Relaxed structures: Mg4RhPd2Au

One point defect at a time was put into Mg4RhPd2Au: Mg-on-Rh antisite; Au-on-Rh antisite; Au vacancy. The perfect cell has 32 atoms. Its lattice was held, and the atoms relaxed.

A neutral Mg-on-Rh antisite in Mg4RhPd2Au (R-3m), 32-atom cell, relaxed in r2SCAN:
{"group": "R-3m", "cell": {"a": 8.938, "c": 21.917}, "sites": [["Au", "3b", 0, 0, 0.5], ["Au", "9d", 0, 0.5, 0.5], ["Mg", "3a", 0, 0, 0], ["Mg", "6c", 0, 0, 0.1288], ["Mg", "6c", 0, 0, 0.3736], ["Mg", "18h", 0.0034, 0.5017, 0.1221], ["Mg", "18h", 0.0163, 0.5081, 0.3741], ["Pd", "6c", 0, 0, 0.2497], ["Pd", "18h", 0.0083, 0.5041, 0.7482], ["Rh", "9e", 0, 0.5, 0]]}

A neutral Mg-on-Rh antisite in Mg4RhPd2Au (R-3m), 32-atom cell, relaxed in PBEsol:
{"group": "R-3m", "cell": {"a": 8.908, "c": 21.843}, "sites": [["Au", "3b", 0, 0, 0.5], ["Au", "9d", 0, 0.5, 0.5], ["Mg", "3a", 0, 0, 0], ["Mg", "6c", 0, 0, 0.1286], ["Mg", "6c", 0, 0, 0.3736], ["Mg", "18h", 0.0032, 0.5016, 0.1223], ["Mg", "18h", 0.0158, 0.5079, 0.3741], ["Pd", "6c", 0, 0, 0.2497], ["Pd", "18h", 0.0075, 0.5037, 0.7484], ["Rh", "9e", 0, 0.5, 0]]}

A neutral Au-on-Rh antisite in Mg4RhPd2Au (R-3m), 32-atom cell, relaxed in r2SCAN:
{"group": "R-3m", "cell": {"a": 8.938, "c": 21.917}, "sites": [["Au", "3a", 0, 0, 0], ["Au", "3b", 0, 0, 0.5], ["Au", "9d", 0, 0.5, 0.5], ["Mg", "6c", 0, 0, 0.1249], ["Mg", "6c", 0, 0, 0.3727], ["Mg", "18h", 0.0006, 0.5003, 0.1219], ["Mg", "18h", 0.0071, 0.5035, 0.3728], ["Pd", "6c", 0, 0, 0.2498], ["Pd", "18h", 0.0008, 0.5004, 0.7504], ["Rh", "9e", 0, 0.5, 0]]}

A neutral Au-on-Rh antisite in Mg4RhPd2Au (R-3m), 32-atom cell, relaxed in PBEsol:
{"group": "R-3m", "cell": {"a": 8.908, "c": 21.843}, "sites": [["Au", "3a", 0, 0, 0], ["Au", "3b", 0, 0, 0.5], ["Au", "9d", 0, 0.5, 0.5], ["Mg", "6c", 0, 0, 0.1249], ["Mg", "6c", 0, 0, 0.3728], ["Mg", "18h", 0.0007, 0.5003, 0.122], ["Mg", "18h", 0.0068, 0.5034, 0.3729], ["Pd", "6c", 0, 0, 0.2498], ["Pd", "18h", 0.0008, 0.5004, 0.7504], ["Rh", "9e", 0, 0.5, 0]]}

A neutral Au vacancy in Mg4RhPd2Au (R-3m), 32-atom cell, relaxed in r2SCAN (doubtful: the result may have an error that comes from the set-up or the analysis):
{"group": "R-3m", "cell": {"a": 8.938, "c": 21.917}, "sites": [["Au", "9e", 0, 0.5, 0], ["Mg", "6c", 0, 0, 0.1262], ["Mg", "6c", 0, 0, 0.3776], ["Mg", "18h", 0.0015, 0.5007, 0.8724], ["Mg", "18h", 0.0075, 0.5038, 0.6228], ["Pd", "6c", 0, 0, 0.2503], ["Pd", "18h", 0.0043, 0.5021, 0.2495], ["Rh", "3b", 0, 0, 0.5], ["Rh", "9d", 0, 0.5, 0.5]]}

A neutral Au vacancy in Mg4RhPd2Au (R-3m), 32-atom cell, relaxed in PBEsol (doubtful: the result may have an error that comes from the set-up or the analysis):
{"group": "R-3m", "cell": {"a": 8.908, "c": 21.843}, "sites": [["Au", "9e", 0, 0.5, 0], ["Mg", "6c", 0, 0, 0.1258], ["Mg", "6c", 0, 0, 0.3774], ["Mg", "18h", 0.0017, 0.5008, 0.8726], ["Mg", "18h", 0.0086, 0.5043, 0.623], ["Pd", "6c", 0, 0, 0.2504], ["Pd", "18h", 0.0052, 0.5026, 0.2493], ["Rh", "3b", 0, 0, 0.5], ["Rh", "9d", 0, 0.5, 0.5]]}
